Computed properties of LaAsP2 (C2/m)

LaAsP2 was modelled from CaAs3 (P-1) by replacing 66.7% of the As by P in an ordered pattern, then replacing Ca by La.

PBEsol: plane-wave DFT (VASP), gave the structure
MACE-MPA-0: machine-learned potential, relaxed for itself

Computing times, on virtual CPUs of a shared server
Method | k-points | One run
PBEsol (VASP) | 7×7×7 | 5.8 min on 1 CPU
MACE-MPA-0 | n/a | under 1 s on 1 CPU
One run is the wall time to compute the 8-atom cell from scratch, at fixed geometry with those k-points, plus any analysis of its bands, orbitals and charges, which differs between methods.

The density of states is a broadened average over interpolated bands, and can be 20% or more from the value at the Fermi level itself. The formation energy's elemental references include orthorhombic P.

The crystal is monoclinic (C2/m). Its primitive cell in POSCAR format:
LaAsP2
1.0
5.8166 0.0986 0.1031
1.5119 5.1699 -0.0934
1.1223 1.5686 5.4893
La As P
2 2 4
Direct
0.3389 0.329 0.3389
0.6611 0.671 0.6611
0.0003 0.2344 0.0003
0.9997 0.7656 0.9997
0.1407 0.8084 0.57
0.8593 0.1916 0.43
0.43 0.1916 0.8593
0.57 0.8084 0.1407

At 0 K, MACE-MPA-0 finds no imaginary vibration in a supercell of 64 atoms.

Property | Method and value
Formation energy (eV/atom) | PBEsol gives −0.779, MACE-MPA-0 gives −0.771
Volume per atom (Å³) | PBEsol gives 20.59, MACE-MPA-0 gives 21.46
Bulk modulus (GPa) | MACE-MPA-0 gives 57
Density of states at E_F (states/eV per atom) | PBEsol gives 0.37

It has no band gap in PBEsol. PBEsol in the program GPAW has no result, as it didn't converge within the allowed steps.